Relaxed structures: Zr3Ti2S10

In Zr3Ti2S10, one S atom in 20 (site 3 of 5) was replaced by N or P. All runs used one cell of 30 atoms, in which the atoms and the lattice relaxed.

Zr3Ti2S10 (P-1), relaxed in r2SCAN+D3(BJ):
{"group": "P-1", "cell": {"a": 3.578, "b": 6.813, "c": 13.639, "alpha": 87.23, "beta": 89.99, "gamma": 74.8}, "sites": [["S", "2i", 0.0324, 0.9348, 0.1872], ["S", "2i", 0.1727, 0.6549, 0.4195], ["S", "2i", 0.2369, 0.5259, 0.7711], ["S", "2i", 0.3648, 0.2706, 0.0195], ["S", "2i", 0.4252, 0.1492, 0.3929], ["Ti", "2i", 0.2004, 0.5991, 0.5934], ["Zr", "1a", 0, 0, 0], ["Zr", "2i", 0.3971, 0.2057, 0.2071]]}

Zr3Ti2S10 (P-1), relaxed in rVV10:
{"group": "P-1", "cell": {"a": 3.613, "b": 6.831, "c": 13.741, "alpha": 86.81, "beta": 89.99, "gamma": 74.69}, "sites": [["S", "2i", 0.0335, 0.9325, 0.1877], ["S", "2i", 0.1715, 0.6574, 0.4187], ["S", "2i", 0.2379, 0.5237, 0.7718], ["S", "2i", 0.3637, 0.2731, 0.0187], ["S", "2i", 0.4266, 0.1462, 0.3933], ["Ti", "2i", 0.1997, 0.6003, 0.5929], ["Zr", "1a", 0, 0, 0], ["Zr", "2i", 0.3969, 0.2062, 0.2068]]}

N substituting for S (site 3 of 5) in Zr3Ti2S10 (P-1), 1 in 20, relaxed in r2SCAN+D3(BJ):
30
Lattice="-6.457 1.7413 0.0659 0.0436 7.123 0.0241 0.7509 3.5205 -13.5448" pbc="T T T"
Zr -5.671 8.822 -13.444
S -1.028 5.346 -13.29
S -1.01 8.833 -13.282
Zr -5.702 5.259 -13.248
N 0.494 3.511 -11.283
S -5.328 8.816 -10.915
Zr -0.581 5.177 -10.756
Zr -0.572 8.985 -10.746
S -2.425 7.084 -10.424
S -2.493 10.661 -10.375
S -0.444 5.282 -8.194
S -0.425 8.863 -8.187
Ti -2.144 3.531 -8.054
Ti -2.098 7.085 -8.117
S -3.787 5.315 -7.815
S -3.766 8.866 -7.803
S -1.871 3.512 -5.644
S -1.851 7.077 -5.64
Ti -3.513 5.311 -5.427
Ti -3.479 8.847 -5.431
S -5.196 3.532 -5.257
S -5.177 7.095 -5.246
S -3.194 1.733 -3.034
S -3.181 5.294 -3.029
Zr -4.984 3.504 -2.715
Zr -4.961 7.102 -2.692
S -0.288 3.572 -2.526
S -0.266 7.131 -2.472
S -4.646 3.506 -0.173
S -4.62 7.081 -0.159

N substituting for S (site 3 of 5) in Zr3Ti2S10 (P-1), 1 in 20, relaxed in rVV10:
30
Lattice="-6.4839 1.7577 0.0859 0.0453 7.1957 0.0241 0.7956 3.5568 -13.6573" pbc="T T T"
Zr -5.652 8.911 -13.537
S -1.002 5.402 -13.402
S -0.984 8.925 -13.393
Zr -5.679 5.313 -13.337
N 0.544 3.549 -11.369
S -5.304 8.905 -10.979
Zr -0.545 5.231 -10.841
Zr -0.535 9.079 -10.83
S -2.417 7.159 -10.511
S -2.482 10.773 -10.465
S -0.407 5.337 -8.256
Ti -2.078 7.164 -8.188
S -0.387 8.953 -8.25
Ti -2.138 3.577 -8.117
S -3.793 5.369 -7.875
S -3.772 8.955 -7.861
S -1.849 3.548 -5.679
S -1.828 7.149 -5.67
Ti -3.516 5.346 -5.458
Ti -3.463 8.912 -5.47
S -5.217 3.573 -5.287
S -5.196 7.168 -5.277
S -3.188 1.748 -3.035
S -3.173 5.346 -3.033
Zr -4.996 3.537 -2.726
Zr -4.973 7.174 -2.699
S -0.293 3.61 -2.549
S -0.269 7.204 -2.499
S -4.654 3.542 -0.151
S -4.625 7.153 -0.137

P substituting for S (site 3 of 5) in Zr3Ti2S10 (P-1), 1 in 20, relaxed in r2SCAN+D3(BJ):
30
Lattice="-6.4897 1.755 0.0628 0.0356 7.1478 0.0186 0.7466 3.5427 -13.5954" pbc="T T T"
Zr -5.724 5.298 -13.499
Zr -5.695 8.87 -13.517
S -1.011 5.339 -13.307
S -1.001 8.906 -13.315
S -5.4 8.879 -10.971
P -5.37 5.268 -10.928
Zr -0.686 5.318 -10.762
Zr -0.716 8.917 -10.772
S -2.527 3.58 -10.465
S -2.512 7.101 -10.446
S -0.497 5.326 -8.209
S -0.491 8.897 -8.225
Ti -2.141 7.111 -8.058
Ti -2.166 3.546 -8.034
S -3.841 5.333 -7.869
S -3.821 8.917 -7.847
S -1.921 3.538 -5.673
S -1.907 7.11 -5.664
Ti -3.595 5.332 -5.479
Ti -3.557 8.889 -5.484
S -5.257 3.553 -5.298
S -5.24 7.124 -5.29
S -3.235 1.749 -3.079
S -3.219 5.322 -3.079
Zr -5.009 3.537 -2.767
Zr -4.99 7.122 -2.746
S -0.294 3.582 -2.532
S -0.272 7.154 -2.533
S -4.667 3.54 -0.218
S -4.648 7.102 -0.208

P substituting for S (site 3 of 5) in Zr3Ti2S10 (P-1), 1 in 20, relaxed in rVV10:
30
Lattice="-6.5233 1.7772 0.0864 0.0317 7.2237 0.014 0.7992 3.5887 -13.6921" pbc="T T T"
Zr -5.709 5.367 -13.569
Zr -5.68 8.976 -13.594
S -0.984 5.405 -13.41
S -0.975 9.009 -13.418
P -5.349 5.342 -10.975
S -5.384 8.985 -11.024
Zr -0.683 9.026 -10.851
Zr -0.654 5.382 -10.843
S -2.51 3.626 -10.538
S -2.5 7.192 -10.519
S -0.455 5.391 -8.259
S -0.449 8.998 -8.278
Ti -2.146 3.62 -8.074
Ti -2.109 7.22 -8.115
S -3.841 5.388 -7.924
S -3.825 9.011 -7.897
S -1.898 3.589 -5.694
S -1.883 7.196 -5.687
Ti -3.619 5.357 -5.505
Ti -3.536 8.943 -5.522
S -5.28 3.601 -5.324
S -5.26 7.209 -5.319
S -3.236 1.769 -3.07
S -3.22 5.378 -3.08
Zr -5.028 3.576 -2.77
Zr -5.008 7.203 -2.746
S -0.301 3.62 -2.559
S -0.282 7.227 -2.563
S -4.686 3.584 -0.191
S -4.668 7.183 -0.183
